Relaxed structures: Cd3HgS4

Films of Cd3HgS4 were cut with (010) or (110) faces. Each has the bulk's composition, and bare surfaces. Indices refer to the conventional cell of the ordered crystal (Pmn21). On the hexagonal axes of the simpler crystal in which Cd and Hg aren't told apart, (010) is of the type {10-10} and (110) is of the type {21-30}. The in-plane lattice was held at the bulk's, and all atoms relaxed.

Cd3HgS4 (Pmn21), relaxed in HSE06 (VASP):
{"group": "Pmn2_1", "cell": {"a": 8.357, "b": 7.236, "c": 6.798}, "sites": [["Cd", "2a", 0, 0.1664, 0.5002], ["Cd", "4b", 0.25, 0.333, 0.0002], ["Hg", "2a", 0, 0.833, 0.0002], ["S", "2a", 0, 0.1681, 0.1242], ["S", "2a", 0, 0.8334, 0.6217], ["S", "4b", 0.2488, 0.3342, 0.6241]]}

Cd3HgS4 (Pmn21), relaxed in PBEsol (GPAW):
{"group": "Pmn2_1", "cell": {"a": 8.262, "b": 7.153, "c": 6.73}, "sites": [["Cd", "2a", 0, 0.167, 0.4999], ["Cd", "4b", 0.2499, 0.6665, 0.5001], ["Hg", "2a", 0, 0.8336, 0.9995], ["S", "2a", 0, 0.1702, 0.125], ["S", "2a", 0, 0.8338, 0.6197], ["S", "4b", 0.2478, 0.3347, 0.6252]]}

Cd3HgS4 (Pmn21), relaxed in r2SCAN (VASP):
{"group": "Pmn2_1", "cell": {"a": 8.35, "b": 7.229, "c": 6.798}, "sites": [["Cd", "2a", 0, 0.1663, 0.5001], ["Cd", "4b", 0.25, 0.3333, 0.0001], ["Hg", "2a", 0, 0.8334, 0.9998], ["S", "2a", 0, 0.1691, 0.1247], ["S", "2a", 0, 0.8333, 0.6207], ["S", "4b", 0.2483, 0.3343, 0.6247]]}

The (010) surface of Cd3HgS4 (Pmn21), 14.3 Å film, relaxed in HSE06 (VASP):
32
Lattice="6.7983 0 0 0 8.3566 0 0 0 24.9471" pbc="T T F"
S 0.748 4.178 6.244
S 0.79 0 6.266
Cd 3.095 0 7.004
Hg 3.025 4.178 7.01
Cd 0.08 2.08 7.485
Cd 0.08 6.277 7.485
S 4.287 2.096 7.704
S 4.287 6.261 7.704
S 0.904 2.106 9.97
S 0.904 6.25 9.97
Cd 3.461 2.094 10.156
Cd 3.461 6.263 10.156
Hg 0.095 0 11.164
Cd 0.08 4.178 11.206
S 4.306 0 11.318
S 4.317 4.178 11.324
S 0.918 0 13.623
S 0.907 4.178 13.629
Cd 3.479 0 13.741
Hg 3.495 4.178 13.783
Cd 0.062 2.084 14.791
Cd 0.062 6.272 14.791
S 4.304 2.072 14.977
S 4.304 6.285 14.977
S 0.888 2.083 17.243
S 0.888 6.274 17.243
Cd 3.479 2.098 17.462
Cd 3.479 6.258 17.462
Hg 6.424 0 17.937
Cd 6.494 4.178 17.943
S 4.147 0 18.704
S 4.189 4.178 18.681

The (010) surface of Cd3HgS4 (Pmn21), 14.3 Å film, relaxed in PBEsol (GPAW):
32
Lattice="6.7296 0 0 0 8.2621 0 0 0 24.9471" pbc="T T F"
S 0.777 0 6.323
S 0.715 4.131 6.294
Cd 3.041 0 7.125
Hg 2.977 4.131 7.108
Cd 0.089 2.057 7.55
Cd 0.089 6.205 7.55
S 4.262 2.064 7.769
S 4.262 6.198 7.769
S 0.904 2.091 9.99
S 0.904 6.171 9.99
Cd 3.429 2.07 10.181
Cd 3.429 6.192 10.181
Hg 0.088 0 11.182
Cd 0.079 4.131 11.212
S 4.252 0 11.34
S 4.281 4.131 11.329
S 0.916 0 13.618
S 0.887 4.131 13.607
Cd 3.444 0 13.735
Hg 3.453 4.131 13.765
Cd 0.064 2.061 14.766
Cd 0.064 6.201 14.766
S 4.269 2.04 14.957
S 4.269 6.222 14.957
S 0.897 2.067 17.178
S 0.897 6.195 17.178
Cd 3.454 2.074 17.397
Cd 3.454 6.188 17.397
Hg 6.342 0 17.839
Cd 6.405 4.131 17.822
S 4.142 4.131 18.624
S 4.08 0 18.653

The (010) surface of Cd3HgS4 (Pmn21), 14.3 Å film, relaxed in r2SCAN (VASP):
32
Lattice="6.7975 0 0 0 8.3498 0 0 0 24.9471" pbc="T T F"
S 0.729 4.175 6.235
S 0.787 0 6.266
Hg 2.994 4.175 7.049
Cd 3.077 0 7.061
Cd 0.081 2.077 7.493
Cd 0.081 6.272 7.493
S 4.294 2.095 7.722
S 4.294 6.255 7.722
S 0.915 2.113 9.964
S 0.915 6.237 9.964
Cd 3.469 2.096 10.168
Cd 3.469 6.254 10.168
Hg 0.098 0 11.148
Cd 0.083 4.175 11.205
S 4.307 0 11.325
S 4.326 4.175 11.335
S 0.927 0 13.612
S 0.908 4.175 13.622
Cd 3.482 0 13.742
Hg 3.497 4.175 13.799
Cd 0.07 2.079 14.779
Cd 0.07 6.271 14.779
S 4.314 2.062 14.983
S 4.314 6.287 14.983
S 0.895 2.08 17.225
S 0.895 6.27 17.225
Cd 3.48 2.097 17.454
Cd 3.48 6.252 17.454
Hg 6.392 0 17.899
Cd 6.475 4.175 17.887
S 4.128 0 18.712
S 4.186 4.175 18.681

The (110) surface of Cd3HgS4 (Pmn21), 10.8 Å film, relaxed in HSE06 (VASP):
32
Lattice="11.054 0 0 0 6.7983 0 0 0 22.9324" pbc="T T F"
S 4.104 4.196 6.311
S 1.411 0.887 6.855
Hg 3.496 6.453 6.902
Cd 2.096 3.197 7.313
S 7.997 4.25 7.639
Cd 5.679 3.475 8.191
S 5.429 0.898 8.273
Cd 7.64 6.564 8.3
Cd 0.745 0.084 9.17
S 0.794 4.308 9.161
Cd 9.422 3.493 9.545
S 9.427 0.918 9.635
S 4.779 4.316 10.496
Cd 4.692 0.097 10.604
S 2.31 0.898 11.039
Hg 2.391 3.486 10.994
Hg 8.657 0.087 11.938
S 8.738 4.297 11.893
Cd 6.356 3.496 12.328
S 6.269 0.917 12.436
S 1.621 4.317 13.298
Cd 1.626 0.093 13.387
S 10.254 0.909 13.772
Cd 10.303 3.483 13.762
Cd 3.408 3.165 14.633
Cd 5.369 0.076 14.742
S 5.619 4.297 14.66
S 3.051 0.851 15.294
Cd 8.952 6.596 15.619
Hg 7.552 3.054 16.031
S 9.637 4.286 16.078
S 6.944 0.797 16.621

The (110) surface of Cd3HgS4 (Pmn21), 10.8 Å film, relaxed in PBEsol (GPAW):
32
Lattice="10.928 0 0 0 6.7296 0 0 0 22.9324" pbc="T T F"
S 4.079 4.137 6.37
S 1.366 0.894 6.904
Hg 3.438 6.377 6.988
Cd 2.107 3.157 7.407
S 7.912 4.202 7.66
S 5.361 0.901 8.313
Cd 5.623 3.445 8.25
Cd 7.531 6.474 8.377
Cd 0.734 0.086 9.197
S 0.767 4.275 9.185
S 9.319 0.917 9.644
Cd 9.304 3.457 9.564
S 4.74 4.284 10.51
Cd 4.634 0.1 10.61
S 2.277 0.879 11.046
Hg 2.365 3.451 10.998
Hg 8.558 0.087 11.934
S 8.645 4.244 11.886
Cd 6.289 3.465 12.322
S 6.183 0.92 12.423
S 1.603 4.282 13.289
Cd 1.618 0.092 13.368
S 10.155 0.91 13.747
Cd 10.188 3.45 13.736
Cd 3.392 3.109 14.556
S 5.561 4.266 14.62
Cd 5.299 0.08 14.682
S 3.01 0.837 15.273
Cd 8.815 6.521 15.525
Hg 7.484 3.012 15.945
S 9.556 4.259 16.029
S 6.843 0.772 16.563

The (110) surface of Cd3HgS4 (Pmn21), 10.8 Å film, relaxed in r2SCAN (VASP):
32
Lattice="11.0445 0 0 0 6.7975 0 0 0 22.9324" pbc="T T F"
S 4.16 4.176 6.326
Hg 3.328 6.354 6.847
S 1.35 0.911 6.871
Cd 2.179 3.164 7.378
S 8.012 4.269 7.632
S 5.373 0.907 8.238
Cd 5.723 3.458 8.248
Cd 7.573 6.569 8.314
Cd 0.718 0.084 9.202
S 0.809 4.312 9.161
Cd 9.425 3.507 9.543
S 9.395 0.933 9.618
S 4.801 4.339 10.511
Cd 4.676 0.123 10.568
S 2.294 0.905 11.043
Hg 2.413 3.503 11.01
Hg 8.625 0.104 11.922
S 8.744 4.304 11.889
S 6.237 0.94 12.421
Cd 6.362 3.522 12.365
S 1.644 4.332 13.315
Cd 1.614 0.108 13.389
Cd 10.32 3.483 13.73
S 10.229 0.913 13.772
Cd 3.466 3.171 14.618
Cd 5.315 0.059 14.684
S 5.665 4.306 14.694
S 3.027 0.87 15.3
Cd 8.86 6.562 15.554
Hg 7.71 2.955 16.086
S 9.688 4.31 16.061
S 6.879 0.777 16.606
